Relaxed structures: Y2ScAlO6

In Y2ScAlO6, every Y atom was replaced by Ga or La. Each began in the structure of Y2ScAlO6, and the atoms and the lattice relaxed within its symmetry.

Y2ScAlO6 (R-3), relaxed in rSCAN (VASP):
{"group": "R-3", "cell": {"a": 5.473, "c": 13.049}, "sites": [["Al", "3a", 0, 0, 0], ["O", "18f", 0.0251, 0.6082, 0.7507], ["Sc", "3b", 0, 0, 0.5], ["Y", "6c", 0, 0, 0.2355]]}

Ga2ScAlO6 (R-3), relaxed in PBEsol (VASP):
{"group": "R-3", "cell": {"a": 5.112, "c": 13.611}, "sites": [["Al", "3a", 0, 0, 0], ["Ga", "6c", 0, 0, 0.204], ["O", "18f", 0.0012, 0.7053, 0.0874], ["Sc", "3b", 0, 0, 0.5]]}

La2ScAlO6 (R-3), relaxed in PBEsol (VASP):
{"group": "R-3", "cell": {"a": 5.556, "c": 13.358}, "sites": [["Al", "3a", 0, 0, 0], ["La", "6c", 0, 0, 0.2479], ["O", "18f", 0.0161, 0.5769, 0.7478], ["Sc", "3b", 0, 0, 0.5]]}

La2ScAlO6 (R-3), relaxed in rSCAN (VASP):
{"group": "R-3", "cell": {"a": 5.568, "c": 13.429}, "sites": [["Al", "3a", 0, 0, 0], ["La", "6c", 0, 0, 0.2482], ["O", "18f", 0.0166, 0.5747, 0.7475], ["Sc", "3b", 0, 0, 0.5]]}

La2ScAlO6 (R-3), held on the lattice of Y2ScAlO6, relaxed in PBEsol (VASP):
{"group": "R-3", "cell": {"a": 5.467, "c": 13.04}, "sites": [["Al", "3a", 0, 0, 0], ["La", "6c", 0, 0, 0.2484], ["O", "18f", 0.0161, 0.5737, 0.7477], ["Sc", "3b", 0, 0, 0.5]]}
